Crystal record: Cu2ScGaO4 (Imm2)

Cu2ScGaO4 was derived from Cu2InGaO4 (Imm2; itself made from CuInO2 by substitution) by replacing In by Sc.

How was it computed?
We optimised the atoms and lattice with plane-wave r2SCAN in VASP, keeping the symmetry. We then ran the hybrid HSE06 (VASP) on the result. For comparison we relaxed it with PBEsol (Quantum ESPRESSO).

Computing times, on virtual CPUs of a shared Intel Xeon server
Method | k-points | One run
r2SCAN (VASP) | 7×7×7 | not given
PBEsol (Quantum ESPRESSO) | 7×7×7 | 4.7 min on 16 CPUs
SCAN (VASP) | 7×7×7 | not given
HSE06 (VASP) | 4×4×4 | not given
One run is the wall time to compute the 16-atom cell from scratch, at fixed geometry with those k-points, plus any analysis of its bands, orbitals and charges, which differs between methods.

Where are the atoms?
The crystal is orthorhombic (Imm2). Its primitive cell in POSCAR format:
Cu2ScGaO4
1.0
-3.1025 0 0
0 0 -5.3772
1.5513 -11.4296 -2.6886
O Cu Ga Sc
8 4 2 2
Direct
0.6697 0.6778 0.3394
0.9195 0.7629 0.839
0.8305 0.4889 0.661
0.0805 0.6019 0.161
0.1695 0.15 0.339
0.4194 0.2314 0.8387
0.3303 0.0172 0.6606
0.5806 0.0701 0.1613
0 0.6913 0
0.7501 0.5834 0.5002
0.5 0.1425 0
0.2499 0.0836 0.4998
0.1257 0.8742 0.2514
0.8743 0.1256 0.7486
0.3755 0.624 0.7511
0.6245 0.3751 0.2489

What is known of its stability?
At 0 K, the machine-learned potential SevenNet-0 finds no imaginary vibration in a supercell of 64 atoms.

What does the calculation predict?
Property | r2SCAN | HSE06 | PBEsol
Band gap (eV) | 1.72 | 2.83 | 1.42
Formation energy (eV/atom) | −2.041 | n/a | −1.870
Volume per atom (Å³) | 11.92 | n/a | 11.76
Harmonic-mean electron mass (m_e) | 0.601 | n/a | n/a

In r2SCAN the gap is indirect; the valence edge is mainly Cu d; the conduction edge is mainly Cu d and Ga s.